Relaxed structures: MgZnSe2

Biaxial strain was applied to MgZnSe2 in the (100) plane. Positive strain is tensile. Indices refer to the conventional cell of the ordered crystal (Cm). On the hexagonal axes of the simpler crystal in which Zn and Mg aren't told apart, (100) is of the type {10-10}. The atoms and the rest of the lattice relaxed, so that the only stress is the imposed one.

MgZnSe2 (Cm), -1.6% biaxial strain in the (100) plane, relaxed in r2SCAN (VASP):
{"group": "Cm", "cell": {"a": 7.227, "b": 12.123, "c": 6.587, "beta": 90.03}, "sites": [["Mg", "2a", 0.0025, 0, 0.4993], ["Mg", "4b", 0.3321, 0.3322, 0.9993], ["Se", "2a", 0.0163, 0, 0.8862], ["Se", "2a", 0.3406, 0, 0.3737], ["Se", "4b", 0.3224, 0.328, 0.3868], ["Se", "4b", 0.4993, 0.1617, 0.8725], ["Zn", "2a", 0.3387, 0, 0.0022], ["Zn", "4b", 0.4971, 0.1654, 0.5016]]}

MgZnSe2 (Cm), -1.6% biaxial strain in the (100) plane, relaxed in PBEsol (VASP):
{"group": "Cm", "cell": {"a": 7.217, "b": 12.1, "c": 6.56, "beta": 90.03}, "sites": [["Mg", "2a", 0.0031, 0, 0.498], ["Mg", "4b", 0.3319, 0.3321, 0.999], ["Se", "2a", 0.0178, 0, 0.8872], ["Se", "2a", 0.3426, 0, 0.3733], ["Se", "4b", 0.3214, 0.3272, 0.3883], ["Se", "4b", 0.4986, 0.1609, 0.8718], ["Zn", "2a", 0.3385, 0, 0.0024], ["Zn", "4b", 0.4971, 0.1653, 0.5014]]}

MgZnSe2 (Cm), -0.8% biaxial strain in the (100) plane, relaxed in r2SCAN (VASP):
{"group": "Cm", "cell": {"a": 7.172, "b": 12.221, "c": 6.641, "beta": 90.02}, "sites": [["Mg", "2a", 0.0026, 0, 0.5005], ["Mg", "4b", 0.332, 0.332, 0.0004], ["Se", "2a", 0.0136, 0, 0.8857], ["Se", "2a", 0.3426, 0, 0.3726], ["Se", "4b", 0.3248, 0.3279, 0.3862], ["Se", "4b", 0.4972, 0.1615, 0.8715], ["Zn", "2a", 0.3383, 0, 0.0025], ["Zn", "4b", 0.4975, 0.1652, 0.5023]]}

MgZnSe2 (Cm), -0.8% biaxial strain in the (100) plane, relaxed in PBEsol (VASP):
{"group": "Cm", "cell": {"a": 7.159, "b": 12.199, "c": 6.613, "beta": 90.02}, "sites": [["Mg", "2a", 0.0032, 0, 0.4997], ["Mg", "4b", 0.3317, 0.3318, 0.0002], ["Se", "2a", 0.0149, 0, 0.8869], ["Se", "2a", 0.3444, 0, 0.372], ["Se", "4b", 0.324, 0.327, 0.3878], ["Se", "4b", 0.4964, 0.1607, 0.8706], ["Zn", "2a", 0.3382, 0, 0.0025], ["Zn", "4b", 0.4975, 0.165, 0.5018]]}

MgZnSe2 (Cm), +0.8% biaxial strain in the (100) plane, relaxed in r2SCAN (VASP):
{"group": "Cm", "cell": {"a": 7.065, "b": 12.418, "c": 6.748, "beta": 90.0}, "sites": [["Mg", "2a", 0.4972, 0.5, 0.5033], ["Mg", "4b", 0.1683, 0.1685, 0.0025], ["Se", "2a", 0.1538, 0.5, 0.3703], ["Se", "2a", 0.4919, 0.5, 0.885], ["Se", "4b", 0.0071, 0.3387, 0.8695], ["Se", "4b", 0.1703, 0.1724, 0.3854], ["Zn", "2a", 0.1627, 0.5, 0.0024], ["Zn", "4b", 0.0016, 0.3355, 0.5031]]}

MgZnSe2 (Cm), +0.8% biaxial strain in the (100) plane, relaxed in PBEsol (VASP):
{"group": "Cm", "cell": {"a": 7.045, "b": 12.396, "c": 6.72, "beta": 90.0}, "sites": [["Mg", "2a", 0.4965, 0.5, 0.5027], ["Mg", "4b", 0.1688, 0.1688, 0.0024], ["Se", "2a", 0.1516, 0.5, 0.3696], ["Se", "2a", 0.4909, 0.5, 0.8864], ["Se", "4b", 0.0082, 0.3395, 0.8683], ["Se", "4b", 0.1707, 0.1733, 0.3869], ["Zn", "2a", 0.1626, 0.5, 0.0027], ["Zn", "4b", 0.0015, 0.3356, 0.5027]]}

MgZnSe2 (Cm), +1.6% biaxial strain in the (100) plane, relaxed in r2SCAN (VASP):
{"group": "Cm", "cell": {"a": 7.013, "b": 12.517, "c": 6.801, "beta": 90.01}, "sites": [["Mg", "2a", 0.497, 0.5, 0.5048], ["Mg", "4b", 0.1685, 0.1687, 0.0034], ["Se", "2a", 0.152, 0.5, 0.3694], ["Se", "2a", 0.4947, 0.5, 0.885], ["Se", "4b", 0.0093, 0.3388, 0.8685], ["Se", "4b", 0.1677, 0.1725, 0.385], ["Zn", "2a", 0.1632, 0.5, 0.0024], ["Zn", "4b", 0.0011, 0.3356, 0.5032]]}

MgZnSe2 (Cm), +1.6% biaxial strain in the (100) plane, relaxed in PBEsol (VASP):
{"group": "Cm", "cell": {"a": 6.99, "b": 12.494, "c": 6.773, "beta": 90.01}, "sites": [["Mg", "2a", 0.4964, 0.5, 0.504], ["Mg", "4b", 0.1689, 0.169, 0.0033], ["Se", "2a", 0.1497, 0.5, 0.3685], ["Se", "2a", 0.4937, 0.5, 0.886], ["Se", "4b", 0.0105, 0.3396, 0.8673], ["Se", "4b", 0.1682, 0.1734, 0.3864], ["Zn", "2a", 0.1629, 0.5, 0.0029], ["Zn", "4b", 0.0011, 0.3358, 0.5031]]}

MgZnSe2 (Cm), +1.6% biaxial strain in the (100) plane, other dimensions held, relaxed in r2SCAN (VASP):
{"group": "Cm", "cell": {"a": 7.118, "b": 12.517, "c": 6.801, "beta": 90.01}, "sites": [["Mg", "2a", 0.3304, 0, 0.4962], ["Mg", "4b", 0.0016, 0.3315, 0.9976], ["Se", "2a", 0.3249, 0, 0.1146], ["Se", "2a", 0.4871, 0.5, 0.6297], ["Se", "4b", 0.0038, 0.3276, 0.6145], ["Se", "4b", 0.3404, 0.3387, 0.1306], ["Zn", "2a", 0.4957, 0.5, 0.9978], ["Zn", "4b", 0.3352, 0.3353, 0.4972]]}

MgZnSe2 (Cm), +1.6% biaxial strain in the (100) plane, other dimensions held, relaxed in PBEsol (VASP):
{"group": "Cm", "cell": {"a": 7.101, "b": 12.494, "c": 6.773, "beta": 90.01}, "sites": [["Mg", "2a", 0.3297, 0, 0.497], ["Mg", "4b", 0.0021, 0.3312, 0.9977], ["Se", "2a", 0.3239, 0, 0.1134], ["Se", "2a", 0.4849, 0.5, 0.6306], ["Se", "4b", 0.0043, 0.3266, 0.6129], ["Se", "4b", 0.3415, 0.3396, 0.1318], ["Zn", "2a", 0.4958, 0.5, 0.9977], ["Zn", "4b", 0.3349, 0.3356, 0.4974]]}
